Relaxed structures: RbBeCl3

Films of RbBeCl3 with (010) faces were cut to different thicknesses. Each has the bulk's composition, and bare surfaces. Indices refer to the conventional cell of the ordered crystal (Cmc21). The in-plane lattice was held at the bulk's, and all atoms relaxed.

RbBeCl3 (Cmc21), relaxed in PBEsol (GPAW):
{"group": "Cmc2_1", "cell": {"a": 6.851, "b": 13.503, "c": 5.685}, "sites": [["Be", "4a", 0, 0.4261, 0.5879], ["Cl", "4a", 0, 0.4314, 0.9585], ["Cl", "8b", 0.2454, 0.3575, 0.4985], ["Rb", "4a", 0, 0.1455, 0.4943]]}

The (010) surface of RbBeCl3 (Cmc21), 6.9 Å film, relaxed in HSE06 (VASP):
10
Lattice="5.7601 0 0 0 6.9751 0 0 0 17.0588" pbc="T T F"
Cl 2.868 1.704 6.605
Cl 2.868 5.271 6.605
Rb 0 3.488 6.789
Be 2.402 0 7.489
Cl 0.285 0 7.639
Cl 3.165 0 9.42
Be 5.283 0 9.57
Rb 2.88 3.488 10.27
Cl 5.748 1.704 10.453
Cl 5.748 5.271 10.453

The (010) surface of RbBeCl3 (Cmc21), 6.9 Å film, relaxed in PBEsol (GPAW):
10
Lattice="5.6857 0 0 0 6.8523 0 0 0 17.0588" pbc="T T F"
Cl 2.854 1.719 6.69
Cl 2.854 5.133 6.69
Rb 0.022 3.426 6.94
Be 2.35 0 7.538
Cl 0.233 0 7.574
Cl 3.076 0 9.485
Be 5.193 0 9.521
Rb 2.865 3.426 10.119
Cl 0.012 1.719 10.369
Cl 0.012 5.133 10.369

The (010) surface of RbBeCl3 (Cmc21), 6.9 Å film, relaxed in r2SCAN (VASP):
10
Lattice="5.7562 0 0 0 6.9181 0 0 0 17.0588" pbc="T T F"
Cl 2.884 1.72 6.691
Cl 2.884 5.198 6.691
Rb 0.013 3.459 6.947
Be 2.386 0 7.532
Cl 0.25 0 7.578
Cl 3.128 0 9.481
Be 5.264 0 9.527
Rb 2.891 3.459 10.112
Cl 0.006 1.72 10.368
Cl 0.006 5.198 10.368

The (010) surface of RbBeCl3 (Cmc21), 13.7 Å film, relaxed in HSE06 (VASP):
20
Lattice="5.7601 0 0 0 6.9751 0 0 0 23.9095" pbc="T T F"
Cl 2.859 1.694 6.393
Cl 2.859 5.281 6.393
Rb 5.753 3.488 6.646
Be 2.42 0 7.286
Cl 0.286 0 7.497
Cl 3.176 0 9.233
Be 5.264 0 9.39
Cl 5.748 1.674 10.353
Cl 5.748 5.302 10.353
Rb 2.894 3.488 10.603
Rb 0.013 0 13.306
Cl 2.868 1.814 13.557
Cl 2.868 5.161 13.557
Be 2.384 3.488 14.519
Cl 0.296 3.488 14.676
Cl 3.167 3.488 16.412
Be 5.3 3.488 16.623
Rb 2.873 0 17.263
Cl 5.739 1.794 17.516
Cl 5.739 5.181 17.516

The (010) surface of RbBeCl3 (Cmc21), 13.7 Å film, relaxed in PBEsol (GPAW):
20
Lattice="5.6857 0 0 0 6.8523 0 0 0 23.9095" pbc="T T F"
Cl 2.844 1.707 6.617
Cl 2.844 5.145 6.617
Rb 0.015 3.426 6.925
Be 2.369 0 7.481
Cl 0.236 0 7.59
Cl 3.085 0 9.444
Be 5.176 0 9.501
Cl 0.012 1.685 10.435
Cl 0.012 5.167 10.435
Rb 2.877 3.426 10.594
Rb 0.034 0 13.315
Cl 2.855 1.741 13.475
Cl 2.855 5.111 13.475
Be 2.334 3.426 14.408
Cl 0.242 3.426 14.466
Cl 3.078 3.426 16.32
Be 5.212 3.426 16.429
Rb 2.858 0 16.984
Cl 0.002 1.719 17.292
Cl 0.002 5.133 17.292

The (010) surface of RbBeCl3 (Cmc21), 13.7 Å film, relaxed in r2SCAN (VASP):
20
Lattice="5.7562 0 0 0 6.9181 0 0 0 23.9095" pbc="T T F"
Cl 2.875 1.71 6.656
Cl 2.875 5.209 6.656
Rb 0.008 3.459 6.974
Be 2.403 0 7.507
Cl 0.248 0 7.616
Cl 3.136 0 9.473
Be 5.245 0 9.528
Cl 0.009 1.69 10.448
Cl 0.009 5.229 10.448
Rb 2.906 3.459 10.538
Rb 0.027 0 13.372
Cl 2.887 1.769 13.462
Cl 2.887 5.149 13.462
Cl 0.258 3.459 14.436
Be 2.366 3.459 14.381
Cl 3.126 3.459 16.294
Be 5.281 3.459 16.403
Rb 2.886 0 16.935
Cl 5.753 1.749 17.253
Cl 5.753 5.169 17.253

The (010) surface of RbBeCl3 (Cmc21), 20.6 Å film, relaxed in HSE06 (VASP):
30
Lattice="5.7601 0 0 0 6.9751 0 0 0 30.7601" pbc="T T F"
Cl 2.86 1.694 6.237
Cl 2.86 5.281 6.237
Rb 5.754 3.488 6.479
Be 2.42 0 7.129
Cl 0.287 0 7.337
Cl 3.175 0 9.075
Be 5.264 0 9.231
Cl 5.748 1.673 10.193
Cl 5.748 5.302 10.193
Rb 2.892 3.488 10.411
Rb 0.007 0 13.157
Cl 2.86 1.822 13.361
Cl 2.86 5.153 13.361
Be 2.398 3.488 14.328
Cl 0.295 3.488 14.526
Cl 3.175 3.488 16.234
Be 5.278 3.488 16.432
Cl 5.74 1.822 17.399
Cl 5.74 5.153 17.399
Rb 2.887 0 17.603
Rb 0.012 3.488 20.349
Cl 2.868 1.673 20.568
Cl 2.868 5.302 20.568
Be 2.384 0 21.529
Cl 0.295 0 21.685
Cl 3.167 0 23.423
Be 5.3 0 23.631
Rb 2.874 3.488 24.281
Cl 5.74 1.694 24.524
Cl 5.74 5.281 24.524

The (010) surface of RbBeCl3 (Cmc21), 20.6 Å film, relaxed in PBEsol (GPAW):
30
Lattice="5.6857 0 0 0 6.8523 0 0 0 30.7601" pbc="T T F"
Cl 2.836 1.707 6.575
Cl 2.836 5.145 6.575
Rb 0.007 3.426 6.881
Be 2.361 0 7.439
Cl 0.228 0 7.548
Cl 3.078 0 9.401
Be 5.17 0 9.46
Cl 0.006 1.684 10.393
Cl 0.006 5.168 10.393
Rb 2.87 3.426 10.531
Rb 0.04 0 13.28
Cl 2.859 1.752 13.409
Cl 2.859 5.1 13.409
Be 2.366 3.426 14.357
Cl 0.262 3.426 14.478
Cl 3.105 3.426 16.282
Be 5.209 3.426 16.403
Cl 0.016 1.752 17.352
Cl 0.016 5.1 17.352
Rb 2.883 0 17.48
Rb 0.027 3.426 20.229
Cl 2.849 1.684 20.367
Cl 2.849 5.168 20.367
Be 2.327 0 21.3
Cl 0.235 0 21.359
Cl 3.071 0 23.213
Be 5.204 0 23.321
Rb 2.85 3.426 23.879
Cl 5.679 1.707 24.185
Cl 5.679 5.145 24.185

The (010) surface of RbBeCl3 (Cmc21), 20.6 Å film, relaxed in r2SCAN (VASP):
30
Lattice="5.7562 0 0 0 6.9181 0 0 0 30.7601" pbc="T T F"
Cl 2.872 1.708 6.621
Cl 2.872 5.21 6.621
Rb 0.003 3.459 6.937
Be 2.4 0 7.473
Cl 0.245 0 7.584
Cl 3.134 0 9.439
Be 5.242 0 9.498
Cl 0.005 1.689 10.418
Cl 0.005 5.23 10.418
Rb 2.901 3.459 10.497
Rb 0.026 0 13.358
Cl 2.883 1.78 13.426
Cl 2.883 5.138 13.426
Be 2.391 3.459 14.359
Cl 0.266 3.459 14.475
Cl 3.145 3.459 16.286
Be 5.269 3.459 16.401
Cl 0.005 1.78 17.334
Cl 0.005 5.138 17.334
Rb 2.904 0 17.402
Cl 2.884 1.689 20.342
Rb 0.023 3.459 20.263
Cl 2.884 5.23 20.342
Cl 0.255 0 21.321
Be 2.364 0 21.263
Cl 3.123 0 23.176
Be 5.278 0 23.287
Rb 2.881 3.459 23.823
Cl 5.75 1.708 24.139
Cl 5.75 5.21 24.139
